Relaxed structures from a DFT study of Ge on As's site in AlAs (F-43m)

They can include metastable forms and reference structures, such as a clean host or a free molecule. Learned potentials proposed many of the starting structures, and made any amorphous part.

A periodic cell (Al27As26Ge, charge +2, net moment 1 μB), relaxed in DD-RSH-CAM:
54
Lattice="-8.5181 0 8.5181 0 8.5181 8.5181 -8.5181 8.5181 0" pbc="T T T"
Al -5.685 5.687 0.019
Al -8.495 5.686 2.831
Al -0.098 2.969 2.915
Al -2.838 5.678 2.856
Al -5.577 8.506 2.949
As -4.263 4.242 4.251
As -7.088 7.086 4.272
As -9.926 9.879 4.253
Al -2.835 2.875 5.678
Al -11.355 5.685 5.677
Al -5.66 5.677 5.678
Al -0.015 5.68 5.681
Al -8.482 8.508 5.708
Al -2.833 8.498 5.682
Al -5.662 11.348 5.712
As -7.14 4.266 7.073
As -9.94 7.104 7.095
As -4.259 7.09 7.104
As -12.781 9.881 7.103
As -7.088 9.939 7.11
As -9.924 12.759 7.109
Al -5.609 2.967 8.41
Al -8.515 5.707 8.517
Al -2.831 5.681 8.498
Al -5.677 8.515 8.52
Al -8.5 11.348 8.533
Al -2.876 11.357 8.503
Al -11.329 8.511 8.551
As -9.955 4.263 9.893
As -12.766 7.091 9.944
As -7.098 7.103 9.935
As -9.924 9.939 9.944
As -4.268 9.941 9.929
As -7.094 12.781 9.938
As -9.93 15.618 9.941
Ge -15.583 9.797 9.967
As -12.769 12.765 9.973
Al -5.683 5.703 11.35
Al -2.867 8.514 11.329
Al -5.687 11.351 11.345
Al -8.513 8.515 11.354
Al -11.323 11.346 11.37
As -9.929 7.09 12.773
As -7.104 9.941 12.764
As -12.728 9.96 12.823
As -15.576 12.768 12.787
As -9.934 12.806 12.763
As -12.775 15.615 12.774
Al -5.703 8.512 14.163
Al -8.53 11.358 14.154
As -9.979 9.975 15.57
As -12.786 12.807 15.619
As -15.611 15.615 15.616
Al -8.615 8.532 16.925

A periodic cell (Al27As26Ge, charge +1), relaxed in DD-RSH-CAM:
54
Lattice="-8.5181 0 8.5181 0 8.5181 8.5181 -8.5181 8.5181 0" pbc="T T T"
Al -5.68 5.688 0.014
Al -8.499 5.687 2.836
Al -0.075 2.898 2.891
Al -2.84 5.678 2.852
Al -5.597 8.518 2.927
As -4.26 4.251 4.254
As -7.091 7.097 4.273
As -9.945 9.894 4.271
Al -2.837 2.863 5.678
Al -11.355 5.683 5.678
Al -5.664 5.676 5.676
Al -0.012 5.678 5.681
Al -8.497 8.508 5.704
Al -2.835 8.494 5.68
Al -5.664 11.353 5.705
As -7.122 4.266 7.077
As -9.936 7.096 7.098
As -4.26 7.094 7.104
As -12.764 9.895 7.086
As -7.091 9.941 7.108
As -9.927 12.767 7.105
Al -5.631 2.897 8.433
Al -8.515 5.689 8.518
Al -2.832 5.678 8.5
Al -11.332 8.51 8.536
Al -5.678 8.514 8.52
Al -8.505 11.352 8.528
Al -2.868 11.361 8.507
As -9.952 4.263 9.912
As -12.764 7.1 9.941
As -7.098 7.1 9.935
As -9.926 9.941 9.941
As -4.266 9.942 9.932
As -7.094 12.783 9.938
As -9.933 15.627 9.944
Ge -15.586 9.865 9.966
As -12.77 12.767 9.958
Al -2.865 8.513 11.344
Al -5.682 11.354 11.35
Al -5.683 5.686 11.35
Al -8.513 8.515 11.354
Al -11.329 11.353 11.367
As -9.928 7.095 12.772
As -7.101 9.942 12.765
As -12.73 9.962 12.82
As -15.593 12.769 12.784
As -9.934 12.805 12.767
As -12.778 15.608 12.772
Al -5.689 8.513 14.166
Al -8.526 11.362 14.163
As -9.979 9.973 15.57
As -12.782 12.804 15.618
As -15.607 15.625 15.614
Al -8.596 8.544 16.946

A periodic cell (Al27As26Ge, charge -1), relaxed in DD-RSH-CAM:
54
Lattice="-8.5181 0 8.5181 0 8.5181 8.5181 -8.5181 8.5181 0" pbc="T T T"
Al -5.674 2.847 2.838
Al -8.525 5.692 2.846
Al -11.346 8.514 2.843
As -4.256 4.271 4.258
As -7.087 7.1 4.258
As -9.945 9.949 4.266
Al -8.517 2.839 5.699
Al -2.838 2.842 5.676
Al -5.69 5.685 5.676
Al -14.191 8.515 5.685
Al -8.521 8.513 5.667
As -7.079 4.261 7.097
As -9.931 7.093 7.102
As -4.252 7.099 7.092
As -12.766 9.947 7.087
As -7.1 9.939 7.093
As -9.935 12.788 7.094
Al -11.336 2.84 8.518
Al -14.188 5.692 8.513
Al -8.514 5.661 8.518
Al -11.363 8.515 8.513
Al -5.673 8.518 8.513
Al -14.211 11.329 8.535
Al -8.517 11.364 8.516
Al -11.355 14.201 8.528
Al -16.998 8.546 8.554
As -12.773 7.102 9.946
As -7.095 7.097 9.935
As -9.938 9.94 9.936
As -4.252 9.939 9.938
Ge -15.613 9.956 9.934
As -12.773 12.781 9.922
As -7.098 12.789 9.938
As -9.939 15.618 9.926
As -9.935 4.262 9.955
Al -11.355 5.687 11.344
Al -14.231 8.549 11.321
Al -17.012 11.328 11.339
Al -8.516 8.519 11.359
Al -11.372 11.359 11.359
Al -14.196 14.181 11.356
As -9.938 7.101 12.781
As -12.778 9.922 12.772
As -7.095 9.943 12.78
As -15.628 12.779 12.779
As -9.934 12.767 12.778
As -12.778 15.611 12.774
Al -11.355 8.538 14.196
Al -14.192 11.357 14.18
Al -17.019 14.204 14.196
Al -11.354 14.191 14.197
As -9.931 9.92 15.622
As -12.775 12.769 15.618
As -15.621 15.619 15.615

A periodic cell (Al27As26Ge, net moment 1 μB), relaxed in DD-RSH-CAM:
54
Lattice="-8.5181 0 8.5181 0 8.5181 8.5181 -8.5181 8.5181 0" pbc="T T T"
Al -5.678 5.68 0.005
Al -8.513 5.68 2.836
Al -2.834 5.671 2.836
Al -5.673 8.495 2.85
As -9.904 9.943 4.228
As -4.259 4.252 4.255
As -7.093 7.08 4.274
Al -2.839 2.845 5.676
Al -5.68 5.671 5.681
Al -0.006 5.676 5.675
Al -8.503 8.518 5.673
Al -2.834 8.515 5.682
As -7.123 4.276 7.088
As -9.948 7.12 7.086
As -4.261 7.095 7.094
As -12.806 9.942 7.129
As -7.088 9.944 7.088
As -9.935 12.764 7.099
Al -5.71 2.924 8.544
Al -8.527 5.704 8.508
Al -2.84 5.676 8.51
Al -11.362 8.517 8.531
Al -5.675 8.519 8.513
Al -8.515 11.341 8.521
Al -8.525 17.007 8.499
As -9.943 4.272 9.913
As -12.762 7.084 9.944
As -7.095 7.106 9.937
Ge -15.62 9.852 9.933
As -9.947 9.943 9.947
As -4.252 9.942 9.929
As -7.099 12.771 9.935
As -9.952 15.597 9.932
As -12.764 12.796 9.955
Al -8.482 2.924 11.331
Al -2.83 8.519 11.343
Al -5.666 5.701 11.367
Al -8.521 8.518 11.358
Al -11.367 11.348 11.376
Al -5.68 11.348 11.352
As -9.941 7.096 12.772
As -12.768 9.908 12.782
As -7.104 9.943 12.779
As -15.593 12.799 12.793
As -9.933 12.783 12.77
As -12.765 15.638 12.786
Al -5.689 8.519 14.201
Al -14.174 11.346 14.186
Al -8.534 11.348 14.2
Al -11.356 14.191 14.195
As -9.94 9.919 15.611
As -12.781 12.783 15.618
As -15.615 15.593 15.597
Al -11.35 11.349 17.018

A periodic cell (Al27As26Ge, charge +3), relaxed in DD-RSH-CAM:
54
Lattice="-8.5181 0 8.5181 0 8.5181 8.5181 -8.5181 8.5181 0" pbc="T T T"
Al -2.845 5.677 2.866
Al -0.24 3.126 3.066
Al -5.475 8.437 3.056
As -9.918 9.878 4.246
As -4.263 4.242 4.254
As -7.111 7.086 4.274
Al -2.835 2.868 5.679
Al -11.359 5.693 5.672
Al -5.65 5.672 5.68
Al -0.021 5.672 5.683
Al -8.48 8.521 5.726
Al -2.835 8.478 5.68
Al -5.664 11.342 5.739
As -7.169 4.279 7.07
As -9.953 7.118 7.085
As -4.26 7.092 7.113
As -12.791 9.876 7.11
As -7.087 9.941 7.12
As -9.918 12.755 7.109
Al -5.452 3.121 8.277
Al -0.2 8.458 8.301
Al -8.517 5.744 8.514
Al -2.822 5.672 8.489
Al -5.676 8.515 8.522
Al -8.499 11.344 8.536
Al -2.899 11.352 8.501
Al -5.692 14.175 8.541
Al -11.313 8.526 8.553
As -9.966 4.283 9.862
As -12.772 7.097 9.919
As -7.1 7.117 9.931
Ge -15.604 9.441 9.939
As -9.914 9.94 9.948
As -4.273 9.945 9.925
As -7.092 12.769 9.941
As -12.753 12.789 10.007
As -9.924 15.622 9.964
Al -5.688 5.737 11.347
Al -2.882 8.526 11.324
Al -5.683 11.347 11.346
Al -8.489 14.176 11.345
Al -8.511 8.514 11.355
Al -11.297 11.341 11.368
As -9.924 7.093 12.77
As -7.107 9.947 12.755
As -12.706 9.99 12.846
As -15.544 12.786 12.799
As -9.936 12.815 12.767
As -12.771 15.63 12.776
Al -5.711 8.523 14.143
Al -8.529 11.351 14.133
As -10.008 10 15.543
As -12.782 12.819 15.614
As -15.588 15.613 15.616
